Tetragonal In5GaP6 from first principles

The starting structure is that of InP (F-43m), with 1/6 of the In replaced by Ga in one ordered arrangement.

PBEsol: plane-wave DFT (Quantum ESPRESSO), gave the structure
HSE06@PBE: hybrid DFT (GPAW), at the PBEsol geometry
PET-OMat-S+D3(BJ): machine-learned potential, relaxed for itself
r2SCAN+rVV10: meta-GGA DFT (VASP), at the PBEsol geometry

Computing times, on virtual CPUs of a shared server
Method | k-points | One run
PBEsol (Quantum ESPRESSO) | 6×6×2 | 3.7 min on 8 CPUs
r2SCAN+rVV10 (VASP) | 6×6×2 | not given
HSE06@PBE (GPAW) | 4×4×1 | not given
PET-OMat-S+D3(BJ) | n/a | under 1 s on 1 CPU
One run is the wall time to compute the 12-atom cell from scratch, at fixed geometry with those k-points, plus any analysis of its bands, orbitals and charges, which differs between methods.

The formation energy's elemental references include orthorhombic P.

The crystal is tetragonal (P-4m2). Its primitive cell in POSCAR format:
In5GaP6
1.0
0 2.8987 -2.8987
0 2.8987 2.8987
17.4295 0 0
P Ga In
6 1 5
Direct
0.5 0 0.0726
0 0.5 0.2438
0.5 0 0.4146
0 0.5 0.5854
0.5 0 0.7562
0 0.5 0.9274
0.5 0.5 0
0 0 0.8415
0 0 0.1585
0.5 0.5 0.3292
0 0 0.5
0.5 0.5 0.6708

In has 4 P at 2.53 to 2.54 Å; Ga has 4 P at 2.41 Å.

At 0 K, PET-OMat-S+D3(BJ) finds no imaginary vibration in a supercell of 48 atoms.

Property | Method and value
Band gap (eV) | PBEsol gives 0.64, HSE06@PBE gives 1.46, r2SCAN+rVV10 gives 1.17
Formation energy (eV/atom) | PBEsol gives −0.227, PET-OMat-S+D3(BJ) gives −0.211
Volume per atom (Å³) | PBEsol gives 24.41, PET-OMat-S+D3(BJ) gives 24.61
Bulk modulus (GPa) | PET-OMat-S+D3(BJ) gives 67

In PBEsol the gap is direct; the valence edge is mainly P p; the conduction edge is mainly In s and P s. The tight-binding model GFN1-xTB has no result, as it failed a test of convergence.